Relaxed structures: Ni6In2C

In Ni6In2C, one C atom in 4 was replaced by N, Cl or Ge. All runs used one cell of 36 atoms, in which the atoms and the lattice relaxed.

Ni6In2C (P4/mmm), relaxed in r2SCAN:
{"group": "P4/mmm", "cell": {"a": 3.814, "c": 7.374}, "sites": [["C", "1a", 0, 0, 0], ["In", "2h", 0.5, 0.5, 0.2608], ["Ni", "2e", 0, 0.5, 0.5], ["Ni", "2f", 0, 0.5, 0], ["Ni", "2g", 0, 0, 0.2545]]}

Ni6In2C (P4/mmm), relaxed in PBEsol:
{"group": "P4/mmm", "cell": {"a": 3.798, "c": 7.351}, "sites": [["C", "1a", 0, 0, 0], ["In", "2h", 0.5, 0.5, 0.2603], ["Ni", "2e", 0, 0.5, 0.5], ["Ni", "2f", 0, 0.5, 0], ["Ni", "2g", 0, 0, 0.2549]]}

Ni6In2C (P4/mmm), relaxed in HSE06:
{"group": "P4/mmm", "cell": {"a": 3.815, "c": 7.365}, "sites": [["C", "1a", 0, 0, 0], ["In", "2h", 0.5, 0.5, 0.2611], ["Ni", "2e", 0, 0.5, 0.5], ["Ni", "2f", 0, 0.5, 0], ["Ni", "2g", 0, 0, 0.2506]]}

N substituting for C in Ni6In2C (P4/mmm), 1 in 4, relaxed in r2SCAN:
{"group": "I4/mmm", "cell": {"a": 7.612, "c": 14.822}, "sites": [["C", "2b", 0, 0, 0.5], ["C", "4c", 0, 0.5, 0], ["In", "16m", 0.2499, 0.2499, 0.1307], ["N", "2a", 0, 0, 0], ["Ni", "4e", 0, 0, 0.127], ["Ni", "4e", 0, 0, 0.3732], ["Ni", "8g", 0, 0.5, 0.1272], ["Ni", "8i", 0, 0.2514, 0], ["Ni", "8j", 0, 0.2492, 0.5], ["Ni", "16n", 0, 0.2497, 0.2505]]}

N substituting for C in Ni6In2C (P4/mmm), 1 in 4, relaxed in PBEsol:
{"group": "I4/mmm", "cell": {"a": 7.579, "c": 14.776}, "sites": [["C", "2b", 0, 0, 0.5], ["C", "4c", 0, 0.5, 0], ["In", "16m", 0.25, 0.25, 0.3695], ["N", "2a", 0, 0, 0], ["Ni", "4e", 0, 0, 0.127], ["Ni", "4e", 0, 0, 0.373], ["Ni", "8g", 0, 0.5, 0.1273], ["Ni", "8i", 0, 0.2511, 0], ["Ni", "8j", 0, 0.2494, 0.5], ["Ni", "16n", 0, 0.2497, 0.2504]]}

N substituting for C in Ni6In2C (P4/mmm), 1 in 4, relaxed in HSE06:
{"group": "I4/mmm", "cell": {"a": 7.613, "c": 14.815}, "sites": [["C", "2b", 0, 0, 0.5], ["C", "4c", 0, 0.5, 0], ["In", "16m", 0.2493, 0.2493, 0.1308], ["N", "2a", 0, 0, 0], ["Ni", "4e", 0, 0, 0.1249], ["Ni", "4e", 0, 0, 0.3753], ["Ni", "8g", 0, 0.5, 0.125], ["Ni", "8i", 0, 0.2513, 0], ["Ni", "8j", 0, 0.2488, 0.5], ["Ni", "16n", 0, 0.2499, 0.2511]]}

Cl substituting for C in Ni6In2C (P4/mmm), 1 in 4, relaxed in r2SCAN:
{"group": "I4mm", "cell": {"a": 7.689, "c": 15.067}, "sites": [["C", "2a", 0, 0, 0.5053], ["C", "4b", 0, 0.5, 0.0053], ["Cl", "2a", 0, 0, 0.954], ["In", "8c", 0.2484, 0.2484, 0.6349], ["In", "8c", 0.2488, 0.2488, 0.3697], ["Ni", "2a", 0, 0, 0.1389], ["Ni", "2a", 0, 0, 0.3788], ["Ni", "2a", 0, 0, 0.6327], ["Ni", "2a", 0, 0, 0.8032], ["Ni", "4b", 0, 0.5, 0.1288], ["Ni", "4b", 0, 0.5, 0.3819], ["Ni", "8d", 0, 0.2408, 0.2524], ["Ni", "8d", 0, 0.2468, 0.5016], ["Ni", "8d", 0, 0.263, 0.012], ["Ni", "8d", 0, 0.2961, 0.7524]]}

Cl substituting for C in Ni6In2C (P4/mmm), 1 in 4, relaxed in PBEsol:
{"group": "I4mm", "cell": {"a": 7.642, "c": 15.043}, "sites": [["C", "2a", 0, 0, 0.5054], ["C", "4b", 0, 0.5, 0.005], ["Cl", "2a", 0, 0, 0.9518], ["In", "8c", 0.2484, 0.2484, 0.635], ["In", "8c", 0.2497, 0.2497, 0.3702], ["Ni", "2a", 0, 0, 0.1373], ["Ni", "2a", 0, 0, 0.3792], ["Ni", "2a", 0, 0, 0.6324], ["Ni", "2a", 0, 0, 0.8027], ["Ni", "4b", 0, 0.5, 0.1282], ["Ni", "4b", 0, 0.5, 0.382], ["Ni", "8d", 0, 0.2397, 0.2528], ["Ni", "8d", 0, 0.2474, 0.502], ["Ni", "8d", 0, 0.2608, 0.0119], ["Ni", "8d", 0, 0.2977, 0.7524]]}

Cl substituting for C in Ni6In2C (P4/mmm), 1 in 4, relaxed in HSE06:
{"group": "I4mm", "cell": {"a": 7.745, "c": 14.8}, "sites": [["C", "2a", 0, 0, 0.5065], ["C", "4b", 0, 0.5, 0.005], ["Cl", "2a", 0, 0, 0.965], ["In", "8c", 0.2476, 0.2476, 0.3698], ["In", "8c", 0.2489, 0.2489, 0.634], ["Ni", "2a", 0, 0, 0.1334], ["Ni", "2a", 0, 0, 0.38], ["Ni", "2a", 0, 0, 0.6354], ["Ni", "2a", 0, 0, 0.8179], ["Ni", "4b", 0, 0.5, 0.1293], ["Ni", "4b", 0, 0.5, 0.3801], ["Ni", "8d", 0, 0.2427, 0.2514], ["Ni", "8d", 0, 0.2459, 0.5025], ["Ni", "8d", 0, 0.2674, 0.0087], ["Ni", "8d", 0, 0.2844, 0.751]]}

Ge substituting for C in Ni6In2C (P4/mmm), 1 in 4, relaxed in r2SCAN:
36
Lattice="-0.0021 7.6806 -0.0003 -7.6806 0.0021 -0.0003 3.8395 3.839 7.5348" pbc="T T T"
Ge -0.007 7.68 0.844
Ni -0.005 3.842 1.792
Ni -3.849 7.681 1.792
In -5.781 1.906 1.94
In -1.911 1.906 1.937
Ni -3.846 3.841 1.858
In -5.782 5.777 1.935
In -1.911 5.776 1.94
Ni -0.013 7.686 3.063
Ni -3.845 2.009 3.731
Ni -0.004 2.295 3.739
Ni -5.677 3.844 3.73
Ni -2.014 3.84 3.731
Ni -0.005 5.394 3.741
Ni -3.849 5.672 3.73
Ni -5.402 7.681 3.741
Ni -2.302 7.679 3.739
In -1.914 5.774 5.5
In 1.899 5.775 5.501
In -1.909 9.582 5.496
In 1.9 9.587 5.5
Ni -3.845 3.84 5.605
Ni -0.006 3.842 5.603
Ni -3.849 7.681 5.603
Ni -0.003 7.677 5.622
Ni -1.838 3.832 7.329
Ni 1.826 3.844 7.33
Ni -3.851 5.85 7.33
Ni -3.839 9.513 7.328
C -0.006 3.84 7.474
Ni -0.014 5.775 7.515
C -3.847 7.682 7.474
Ni -1.911 7.673 7.51
C -0.006 7.68 7.515
Ni 1.898 7.688 7.515
Ni 0 9.584 7.51
